Relaxed structures: Ca5Y3S8

In Ca5Y3S8, one Ca atom in 10 (site 1 of 3) was replaced by Hf or Pb. All runs used one cell of 32 atoms, in which the atoms and the lattice relaxed.

Ca5Y3S8 (R-3m), relaxed in r2SCAN:
{"group": "R-3m", "cell": {"a": 7.917, "c": 19.532}, "sites": [["Ca", "3a", 0, 0, 0], ["Ca", "3b", 0, 0, 0.5], ["Ca", "9d", 0, 0.5, 0.5], ["S", "6c", 0, 0, 0.2516], ["S", "18h", 0.0029, 0.5015, 0.2515], ["Y", "9e", 0, 0.5, 0]]}

Ca5Y3S8 (R-3m), relaxed in PBEsol:
{"group": "R-3m", "cell": {"a": 7.822, "c": 19.306}, "sites": [["Ca", "3a", 0, 0, 0], ["Ca", "3b", 0, 0, 0.5], ["Ca", "9d", 0, 0.5, 0.5], ["S", "6c", 0, 0, 0.2516], ["S", "18h", 0.0028, 0.5014, 0.2514], ["Y", "9e", 0, 0.5, 0]]}

Ca5Y3S8 (R-3m), relaxed in r2SCAN+SOC:
{"group": "R-3m", "cell": {"a": 7.917, "c": 19.534}, "sites": [["Ca", "3a", 0, 0, 0], ["Ca", "3b", 0, 0, 0.5], ["Ca", "9d", 0, 0.5, 0.5], ["S", "6c", 0, 0, 0.2516], ["S", "18h", 0.0029, 0.5015, 0.2515], ["Y", "9e", 0, 0.5, 0]]}

Ca5Y3S8 (R-3m), relaxed in HSE06:
{"group": "R-3m", "cell": {"a": 7.902, "c": 19.517}, "sites": [["Ca", "3a", 0, 0, 0], ["Ca", "3b", 0, 0, 0.5], ["Ca", "9d", 0, 0.5, 0.5], ["S", "6c", 0, 0, 0.2517], ["S", "18h", 0.0032, 0.5016, 0.2516], ["Y", "9e", 0, 0.5, 0]]}

Hf substituting for Ca (site 1 of 3) in Ca5Y3S8 (R-3m), 1 in 10, relaxed in r2SCAN:
{"group": "R-3m", "cell": {"a": 7.841, "c": 39.004}, "sites": [["Ca", "3b", 0, 0, 0.5], ["Ca", "6c", 0, 0, 0.2528], ["Ca", "18h", 0.0025, 0.5012, 0.7499], ["Hf", "3a", 0, 0, 0], ["S", "6c", 0, 0, 0.1256], ["S", "6c", 0, 0, 0.3742], ["S", "18h", 0.0044, 0.5022, 0.8749], ["S", "18h", 0.0117, 0.5058, 0.6273], ["Y", "9d", 0, 0.5, 0.5], ["Y", "9e", 0, 0.5, 0]]}

Hf substituting for Ca (site 1 of 3) in Ca5Y3S8 (R-3m), 1 in 10, relaxed in PBEsol:
{"group": "R-3m", "cell": {"a": 7.746, "c": 38.576}, "sites": [["Ca", "3b", 0, 0, 0.5], ["Ca", "6c", 0, 0, 0.2528], ["Ca", "18h", 0.0021, 0.501, 0.7499], ["Hf", "3a", 0, 0, 0], ["S", "6c", 0, 0, 0.1256], ["S", "6c", 0, 0, 0.3743], ["S", "18h", 0.0045, 0.5023, 0.875], ["S", "18h", 0.012, 0.506, 0.6272], ["Y", "9d", 0, 0.5, 0.5], ["Y", "9e", 0, 0.5, 0]]}

Hf substituting for Ca (site 1 of 3) in Ca5Y3S8 (R-3m), 1 in 10, relaxed in r2SCAN+SOC:
{"group": "R-3m", "cell": {"a": 7.841, "c": 39.002}, "sites": [["Ca", "3b", 0, 0, 0.5], ["Ca", "6c", 0, 0, 0.2527], ["Ca", "18h", 0.0024, 0.5012, 0.7498], ["Hf", "3a", 0, 0, 0], ["S", "6c", 0, 0, 0.1256], ["S", "6c", 0, 0, 0.3742], ["S", "18h", 0.0044, 0.5022, 0.8749], ["S", "18h", 0.0117, 0.5058, 0.6273], ["Y", "9d", 0, 0.5, 0.5], ["Y", "9e", 0, 0.5, 0]]}

Hf substituting for Ca (site 1 of 3) in Ca5Y3S8 (R-3m), 1 in 10, relaxed in HSE06:
{"group": "R-3m", "cell": {"a": 7.819, "c": 39.008}, "sites": [["Ca", "3b", 0, 0, 0.5], ["Ca", "6c", 0, 0, 0.2528], ["Ca", "18h", 0.0029, 0.5014, 0.75], ["Hf", "3a", 0, 0, 0], ["S", "6c", 0, 0, 0.1257], ["S", "6c", 0, 0, 0.3741], ["S", "18h", 0.0047, 0.5023, 0.8749], ["S", "18h", 0.0113, 0.5056, 0.6273], ["Y", "9d", 0, 0.5, 0.5], ["Y", "9e", 0, 0.5, 0]]}

Pb substituting for Ca (site 1 of 3) in Ca5Y3S8 (R-3m), 1 in 10, relaxed in r2SCAN:
{"group": "R-3m", "cell": {"a": 7.956, "c": 39.166}, "sites": [["Ca", "3b", 0, 0, 0.5], ["Ca", "6c", 0, 0, 0.2481], ["Ca", "18h", 0.0016, 0.5008, 0.2496], ["Pb", "3a", 0, 0, 0], ["S", "6c", 0, 0, 0.1257], ["S", "6c", 0, 0, 0.3741], ["S", "18h", 0.0019, 0.5009, 0.874], ["S", "18h", 0.0111, 0.5056, 0.3753], ["Y", "9d", 0, 0.5, 0.5], ["Y", "9e", 0, 0.5, 0]]}

Pb substituting for Ca (site 1 of 3) in Ca5Y3S8 (R-3m), 1 in 10, relaxed in PBEsol:
{"group": "R-3m", "cell": {"a": 7.862, "c": 38.692}, "sites": [["Ca", "3b", 0, 0, 0.5], ["Ca", "6c", 0, 0, 0.248], ["Ca", "18h", 0.0017, 0.5008, 0.2496], ["Pb", "3a", 0, 0, 0], ["S", "6c", 0, 0, 0.1257], ["S", "6c", 0, 0, 0.3741], ["S", "18h", 0.0017, 0.5008, 0.874], ["S", "18h", 0.0111, 0.5056, 0.3753], ["Y", "9d", 0, 0.5, 0.5], ["Y", "9e", 0, 0.5, 0]]}

Pb substituting for Ca (site 1 of 3) in Ca5Y3S8 (R-3m), 1 in 10, relaxed in r2SCAN+SOC:
{"group": "R-3m", "cell": {"a": 7.956, "c": 39.156}, "sites": [["Ca", "3b", 0, 0, 0.5], ["Ca", "6c", 0, 0, 0.2481], ["Ca", "18h", 0.0015, 0.5008, 0.2496], ["Pb", "3a", 0, 0, 0], ["S", "6c", 0, 0, 0.1257], ["S", "6c", 0, 0, 0.3741], ["S", "18h", 0.0019, 0.5009, 0.874], ["S", "18h", 0.0112, 0.5056, 0.3753], ["Y", "9d", 0, 0.5, 0.5], ["Y", "9e", 0, 0.5, 0]]}

Pb substituting for Ca (site 1 of 3) in Ca5Y3S8 (R-3m), 1 in 10, relaxed in HSE06:
{"group": "R-3m", "cell": {"a": 7.94, "c": 39.125}, "sites": [["Ca", "3b", 0, 0, 0.5], ["Ca", "6c", 0, 0, 0.2482], ["Ca", "18h", 0.0015, 0.5007, 0.2496], ["Pb", "3a", 0, 0, 0], ["S", "6c", 0, 0, 0.1258], ["S", "6c", 0, 0, 0.374], ["S", "18h", 0.0021, 0.5011, 0.8739], ["S", "18h", 0.0111, 0.5055, 0.3752], ["Y", "9d", 0, 0.5, 0.5], ["Y", "9e", 0, 0.5, 0]]}
